Relaxed structures: Li2AcBSe3S

In Li2AcBSe3S, every B atom was replaced by Al, Ga or In. Each began in the structure of Li2AcBSe3S, and the atoms and the lattice relaxed within its symmetry.

Li2AcBSe3S (Cm), relaxed in r2SCAN+D3(BJ)-ATM+SOC (our DFT code):
{"group": "Cm", "cell": {"a": 7.69, "b": 9.412, "c": 5.956, "beta": 129.38}, "sites": [["Ac", "2a", 0.0039, 0, 0.0078], ["B", "2a", 0.4998, 0, 0.9832], ["Li", "4b", 0.4918, 0.2425, 0.5049], ["S", "2a", 0.4757, 0, 0.6427], ["Se", "2a", 0.3331, 0.5, 0.3655], ["Se", "4b", 0.3519, 0.1824, 0.9955]]}

Li2AcBSe3S (Cm), relaxed in SCAN+rVV10 (VASP):
{"group": "Cm", "cell": {"a": 7.679, "b": 9.405, "c": 5.953, "beta": 129.35}, "sites": [["Ac", "2a", 0.0031, 0, 0.0076], ["B", "2a", 0.4991, 0, 0.9821], ["Li", "4b", 0.4935, 0.2439, 0.5058], ["S", "2a", 0.4748, 0, 0.6421], ["Se", "2a", 0.3324, 0.5, 0.3649], ["Se", "4b", 0.3517, 0.1822, 0.9959]]}

Li2AcBSe3S (Cm), relaxed in HSE06 (VASP):
{"group": "Cm", "cell": {"a": 7.719, "b": 9.407, "c": 5.967, "beta": 129.45}, "sites": [["Ac", "2a", 0.4966, 0.5, 0.9925], ["B", "2a", 0.0002, 0.5, 0.0167], ["Li", "4b", 0.0074, 0.2577, 0.495], ["S", "2a", 0.0233, 0.5, 0.3548], ["Se", "2a", 0.1684, 0, 0.637], ["Se", "4b", 0.1483, 0.3188, 0.0046]]}

Li2AcBSe3S (Cm), relaxed in SCAN0 (VASP):
{"group": "Cm", "cell": {"a": 7.697, "b": 9.394, "c": 5.954, "beta": 129.45}, "sites": [["Ac", "2a", 0.0035, 0, 0.0077], ["B", "2a", 0.4998, 0, 0.9836], ["Li", "4b", 0.4926, 0.2433, 0.5049], ["S", "2a", 0.4759, 0, 0.6446], ["Se", "2a", 0.3314, 0.5, 0.3633], ["Se", "4b", 0.3521, 0.1812, 0.9956]]}

Li2AcAlSe3S (Cm), relaxed in PBEsol (our DFT code):
{"group": "Cm", "cell": {"a": 7.732, "b": 9.751, "c": 6.128, "beta": 128.98}, "sites": [["Ac", "2a", 0.4988, 0.5, 0.9937], ["Al", "2a", 0.0157, 0.5, 0.0177], ["Li", "4b", 0.4847, 0.2575, 0.4957], ["S", "2a", 0.3765, 0.5, 0.4022], ["Se", "2a", 0.4721, 0, 0.5956], ["Se", "4b", 0.3337, 0.2026, 0.9997]]}

Li2AcAlSe3S (Cm), relaxed in r2SCAN+D3(BJ)-ATM+SOC (our DFT code):
{"group": "Cm", "cell": {"a": 7.862, "b": 9.756, "c": 6.176, "beta": 129.33}, "sites": [["Ac", "2a", 0.4947, 0.5, 0.9922], ["Al", "2a", 0.002, 0.5, 0.0164], ["Li", "4b", 0.0083, 0.2576, 0.4958], ["S", "2a", 0.0285, 0.5, 0.3998], ["Se", "2a", 0.1292, 0, 0.5984], ["Se", "4b", 0.1646, 0.2987, 0.0008]]}

Li2AcAlSe3S (Cm), relaxed in SCAN+rVV10 (VASP):
{"group": "Cm", "cell": {"a": 7.863, "b": 9.751, "c": 6.174, "beta": 129.42}, "sites": [["Ac", "2a", 0.4946, 0.5, 0.9923], ["Al", "2a", 0.0019, 0.5, 0.0167], ["Li", "4b", 0.0093, 0.2577, 0.4958], ["S", "2a", 0.0288, 0.5, 0.4001], ["Se", "2a", 0.1287, 0, 0.5983], ["Se", "4b", 0.1637, 0.2985, 0.0005]]}

Li2AcAlSe3S (Cm), relaxed in HSE06 (VASP):
{"group": "Cm", "cell": {"a": 7.88, "b": 9.762, "c": 6.19, "beta": 129.35}, "sites": [["Ac", "2a", 0.4951, 0.5, 0.9924], ["Al", "2a", 0.002, 0.5, 0.0167], ["Li", "4b", 0.0074, 0.2578, 0.4956], ["S", "2a", 0.0275, 0.5, 0.3986], ["Se", "2a", 0.1291, 0, 0.5997], ["Se", "4b", 0.1657, 0.2993, 0.0007]]}

Li2AcAlSe3S (Cm), relaxed in SCAN0 (VASP):
{"group": "Cm", "cell": {"a": 7.877, "b": 9.743, "c": 6.18, "beta": 129.43}, "sites": [["Ac", "2a", 0.0049, 0, 0.0074], ["Al", "2a", 0.4981, 0, 0.9838], ["Li", "4b", 0.492, 0.2424, 0.5043], ["S", "2a", 0.4715, 0, 0.602], ["Se", "2a", 0.3696, 0.5, 0.3996], ["Se", "4b", 0.3359, 0.2004, 0.9994]]}

Li2AcGaSe3S (Cm), relaxed in PBEsol (our DFT code):
{"group": "Cm", "cell": {"a": 7.699, "b": 9.772, "c": 6.126, "beta": 128.7}, "sites": [["Ac", "2a", 0.0011, 0, 0.0056], ["Ga", "2a", 0.4852, 0, 0.9836], ["Li", "4b", 0.0148, 0.2422, 0.5041], ["S", "2a", 0.1208, 0, 0.5956], ["Se", "2a", 0.0267, 0.5, 0.4063], ["Se", "4b", 0.1683, 0.2965, 0.0004]]}

Li2AcGaSe3S (Cm), relaxed in r2SCAN+D3(BJ)-ATM+SOC (our DFT code):
{"group": "Cm", "cell": {"a": 7.825, "b": 9.782, "c": 6.186, "beta": 129.17}, "sites": [["Ac", "2a", 0.0047, 0, 0.007], ["Ga", "2a", 0.4982, 0, 0.9846], ["Li", "4b", 0.4918, 0.2422, 0.504], ["S", "2a", 0.4723, 0, 0.5977], ["Se", "2a", 0.3744, 0.5, 0.4039], ["Se", "4b", 0.3334, 0.2024, 0.9995]]}

Li2AcGaSe3S (Cm), relaxed in SCAN+rVV10 (VASP):
{"group": "Cm", "cell": {"a": 7.819, "b": 9.8, "c": 6.177, "beta": 129.21}, "sites": [["Ac", "2a", 0.4943, 0.5, 0.993], ["Ga", "2a", 0.0023, 0.5, 0.0165], ["Li", "4b", 0.0106, 0.2571, 0.4954], ["S", "2a", 0.0269, 0.5, 0.4032], ["Se", "2a", 0.1244, 0, 0.5961], ["Se", "4b", 0.1654, 0.2971, 0.0001]]}

Li2AcGaSe3S (Cm), relaxed in HSE06 (VASP):
{"group": "Cm", "cell": {"a": 7.858, "b": 9.788, "c": 6.204, "beta": 129.24}, "sites": [["Ac", "2a", 0.0043, 0, 0.0069], ["Ga", "2a", 0.4982, 0, 0.9842], ["Li", "4b", 0.4927, 0.242, 0.5042], ["S", "2a", 0.4732, 0, 0.5986], ["Se", "2a", 0.3746, 0.5, 0.4029], ["Se", "4b", 0.3322, 0.2019, 0.9995]]}

Li2AcGaSe3S (Cm), relaxed in SCAN0 (VASP):
{"group": "Cm", "cell": {"a": 7.845, "b": 9.77, "c": 6.189, "beta": 129.28}, "sites": [["Ac", "2a", 0.0043, 0, 0.007], ["Ga", "2a", 0.4968, 0, 0.9837], ["Li", "4b", 0.4941, 0.2423, 0.5048], ["S", "2a", 0.472, 0, 0.5991], ["Se", "2a", 0.3721, 0.5, 0.4013], ["Se", "4b", "1/3", 0.2015, 0.9997]]}

Li2AcInSe3S (Cm), relaxed in PBEsol (our DFT code):
{"group": "Cm", "cell": {"a": 7.808, "b": 9.928, "c": 6.204, "beta": 128.32}, "sites": [["Ac", "2a", 0.0008, 0, 0.0059], ["In", "2a", 0.4858, 0, 0.9818], ["Li", "4b", 0.0131, 0.2421, 0.5039], ["S", "2a", 0.0985, 0, 0.5738], ["Se", "2a", 0.0245, 0.5, 0.4258], ["Se", "4b", 0.1821, 0.2863, 0.0025]]}

Li2AcInSe3S (Cm), relaxed in r2SCAN+D3(BJ)-ATM+SOC (our DFT code):
{"group": "Cm", "cell": {"a": 7.945, "b": 9.946, "c": 6.278, "beta": 128.91}, "sites": [["Ac", "2a", 0.4981, 0.5, 0.9922], ["In", "2a", 0.0128, 0.5, 0.0164], ["Li", "4b", 0.4894, 0.258, 0.4965], ["S", "2a", 0.3963, 0.5, 0.4253], ["Se", "2a", 0.4715, 0, 0.5757], ["Se", "4b", 0.3213, 0.213, 0.9987]]}

Li2AcInSe3S (Cm), relaxed in SCAN+rVV10 (VASP):
{"group": "Cm", "cell": {"a": 7.941, "b": 9.972, "c": 6.257, "beta": 129.03}, "sites": [["Ac", "2a", 0.001, 0, 0.0098], ["In", "2a", 0.4893, 0, 0.9843], ["Li", "4b", 0.0131, 0.2428, 0.5012], ["S", "2a", 0.1033, 0, 0.5762], ["Se", "2a", 0.0278, 0.5, 0.425], ["Se", "4b", 0.1762, 0.286, 0.0012]]}

Li2AcInSe3S (Cm), relaxed in HSE06 (VASP):
{"group": "Cm", "cell": {"a": 7.982, "b": 9.943, "c": 6.297, "beta": 129.04}, "sites": [["Ac", "2a", 0.4976, 0.5, 0.9917], ["In", "2a", 0.0131, 0.5, 0.0166], ["Li", "4b", 0.4902, 0.2582, 0.4963], ["S", "2a", 0.3956, 0.5, 0.424], ["Se", "2a", 0.4726, 0, 0.5773], ["Se", "4b", 0.3204, 0.2123, 0.9988]]}

Li2AcInSe3S (Cm), relaxed in SCAN0 (VASP):
{"group": "Cm", "cell": {"a": 7.974, "b": 9.947, "c": 6.274, "beta": 129.2}, "sites": [["Ac", "2a", 0.0013, 0, 0.0088], ["In", "2a", 0.4887, 0, 0.9845], ["Li", "4b", 0.0123, 0.2414, 0.5026], ["S", "2a", 0.1057, 0, 0.5777], ["Se", "2a", 0.0277, 0.5, 0.422], ["Se", "4b", 0.176, 0.2877, 0.001]]}
